Hg5Sb (R32)

The starting structure is that of Au5Sn (R32), with Au replaced by Hg and Sn replaced by Sb.

PBEsol: plane-wave DFT (VASP), gave the structure

Computing times, on virtual CPUs of a shared server
Method | k-points | One run
PBEsol (VASP) | 8×8×8 | 2.2 min on 1 CPU
One run is the wall time to compute the 6-atom cell from scratch, at fixed geometry with those k-points, plus any analysis of its bands, orbitals and charges, which differs between methods.

A machine-learned potential finds that this structure, once disturbed, distorts and gains at least 77 meV per atom. The density of states is a broadened average over interpolated bands, and can be 20% or more from the value at the Fermi level itself.

Method | Formation energy (eV/atom) | Volume per atom (Å³) | Density of states at E_F (states/eV per atom)
PBEsol | 0.088 | 24.08 | 0.40

It has no band gap in PBEsol, and the states at the Fermi level are mainly Hg s and Sb p. Local-orbital PBEsol in the program SIESTA disagrees on the volume per atom, giving 21.67 Å³. The machine-learned potential MACE-MPA-0 has no result, as it relaxes the parent to another structure.

In PBEsol it is unstable against its elements.

The crystal is trigonal (R32). Its primitive cell in extended XYZ format, in Å:
6
Lattice="2.8737 1.6591 5.0498 -2.8737 1.6591 5.0498 0 -3.3183 5.0498" pbc="T T T"
Sb 0 0 0
Hg 0 0 10.097
Hg 0.947 -1.641 7.575
Hg 0.947 1.641 7.575
Hg -1.895 0 7.575
Hg 0 0 5.052